Crystal record: Cu2Al2Te2SeS (P1)

This crystal was modelled from CuAlSe2 (I-42d) by replacing 75% of the Se by S in an ordered pattern, then replacing 66.7% of the S by Te in an ordered pattern.

Structure relaxed by HSE06 in a DFT program. Relaxed separately: r2SCAN and the machine-learned potential PET-MAD-S 1.6.

Computing times, on virtual CPUs of a shared Intel Xeon server
Method | k-points | One run
HSE06 | 3×3×3 | 2.5 min on 1 CPU
r2SCAN | 7×7×7 | 2.1 min on 6 CPUs
r2SCAN+D3(BJ)-ATM | 7×7×7 | 2.6 min on 4 CPUs
HISS | 3×3×3 | 3.3 min on 1 CPU
PET-MAD-S 1.6 | n/a | under 1 s on 1 CPU
One run is the wall time to compute the 8-atom cell from scratch, at fixed geometry with those k-points, plus any analysis of its bands, orbitals and charges, which differs between methods. Semilocal runs correct the energies, forces and stresses of HSE06 and HISS for a coarse k-mesh, and a single run's time leaves them out.

Spin-orbit coupling is left out of the properties listed below, though the crystal holds Te. The formation energy's elemental references include the S8 molecule. The HSE06 k-mesh is coarse, which can put its gap about 0.05 eV off.

{"space_group": "P1 (No. 1)", "abc_angstrom": [5.773, 5.778, 6.93], "angles": [114.03, 113.67, 90.01], "sites": [["Al", "1a", 0.2774, 0.7567, 0.4945], ["Al", "1a", 0.4958, 0.5349, 0.0043], ["Cu", "1a", 0.7061, 0.233, 0.4889], ["Cu", "1a", 0.0201, 0.971, 0.0126], ["S", "1a", 0.378, 0.8657, 0.2497], ["Te", "1a", 0.1221, 0.1302, 0.7502], ["Te", "1a", 0.8766, 0.3774, 0.2503], ["Se", "1a", 0.6238, 0.6311, 0.7496]]}

At 0 K, HSE06 finds no imaginary vibration at the zone centre. Its HSE06 energy of mixing from Cu2Al2SeS3 and Cu2Al2Te3Se in the C2 structure is +19 meV/atom.

Property | Method and value
Band gap (eV) | HSE06 gives 2.33, r2SCAN gives 1.65
Formation energy (eV/atom) | HSE06 gives −0.678, r2SCAN gives −0.619, PET-MAD-S 1.6 gives −0.627
Volume per atom (Å³) | HSE06 gives 23.70, r2SCAN gives 23.41, PET-MAD-S 1.6 gives 23.39
Bulk modulus (GPa) | PET-MAD-S 1.6 gives 62

In HSE06 the gap is direct.